Trigonal KInW2O8 from first principles

This crystal was modelled from RbInW2O8 (P-3m1) by replacing Rb by K.

We optimised the atoms and lattice with plane-wave r2SCAN in our DFT code, keeping the symmetry. We then ran G0W0@r2SCAN (VASP) on the result. For comparison we relaxed it with PBEsol (our DFT code).

Computing times, on virtual CPUs of a shared AMD EPYC server
Method | k-points | One run
r2SCAN (our DFT code) | 5×5×4 | 28 s on 1 CPU
PBEsol (our DFT code) | 5×5×4 | 18 s on 1 CPU
HLE17 (VASP) | 5×5×4 | not given
r2SCAN (our DFT code, second run) | 5×5×4 | 16 s on 1 CPU
Hartree-Fock (VASP) | 3×3×2 | not given
HSE06 (VASP) | 3×3×2 | not given
G0W0@r2SCAN (VASP) | 3×3×2 | not given
evGW0@r2SCAN (VASP) | 2×2×2 | not given
G0W0+BSE (VASP) | 4×4×3 | not given
One run is the wall time to compute the 12-atom cell from scratch, at fixed geometry with those k-points, plus any analysis of its bands, orbitals and charges, which differs between methods. The time of a method with +BSE in its name includes its semilocal bands and screening, but not the run whose gap it borrows.

The G0W0@r2SCAN gap is rough, as its basis and k-mesh aren't fully converged. Spin-orbit coupling is left out of the properties listed below, though the crystal holds W.

Property | r2SCAN | G0W0@r2SCAN | PBEsol
Band gap (eV) | 5.20 | 6.92 | 4.59
Formation energy (eV/atom) | −2.243 | n/a | −2.080
Volume per atom (Å³) | 17.80 | n/a | 17.91
Mean static permittivity | 6.2 | n/a | 6.9

In r2SCAN the gap is nearly direct; the valence edge is mainly O p; the conduction edge is mainly W d and O p. The self-consistent evGW0@r2SCAN in the program VASP gives a band gap of 7.10 eV. Hartree-Fock typically makes a semiconductor's gap 5.9 eV too wide. Hartree-Fock in the program VASP disagrees on the band gap, giving 14.34 eV. mBJ in the program VASP has no result, as it failed a test of convergence. Excitons were added by the Bethe-Salpeter equation (G0W0+BSE, in VASP), on PBEsol bands moved rigidly to the gap of G0W0@r2SCAN. In tests, such excitons' binding energies lay up to 35% above those of published calculations. The ions are held still. In a polar crystal their screening weakens the real binding, at times severalfold if it is well under 1 eV. The equation's k-mesh and limited bands can put its refractive index 5% off, or 10% near the absorption edge. Too narrow a borrowed gap puts the excitons too low by as much, and an index too high. In G0W0+BSE, the lowest direct exciton's binding energy is 2.31 eV, the lowest bright exciton's energy is 4.75 eV and the mean refractive index at 589 nm is 1.76. The binding energy counts from the smallest direct gap, and that exciton is dark or weak.

At 0 K, r2SCAN finds no imaginary vibration at the zone centre.

The crystal is trigonal (P-3m1). Its primitive cell in extended XYZ format, in Å:
12
Lattice="5.8532 0 0 -2.9266 5.0691 0 0 0 7.1993" pbc="T T T"
O 0 3.379 7.197
O 2.927 1.69 0.003
O -1.47 4.228 2.295
O 4.397 0.841 4.905
O 0 1.681 2.295
O 2.927 3.388 4.905
O 1.47 4.228 2.295
O 1.456 0.841 4.905
K 0 0 0
In 0 0 3.6
W 0 3.379 1.735
W 2.927 1.69 5.465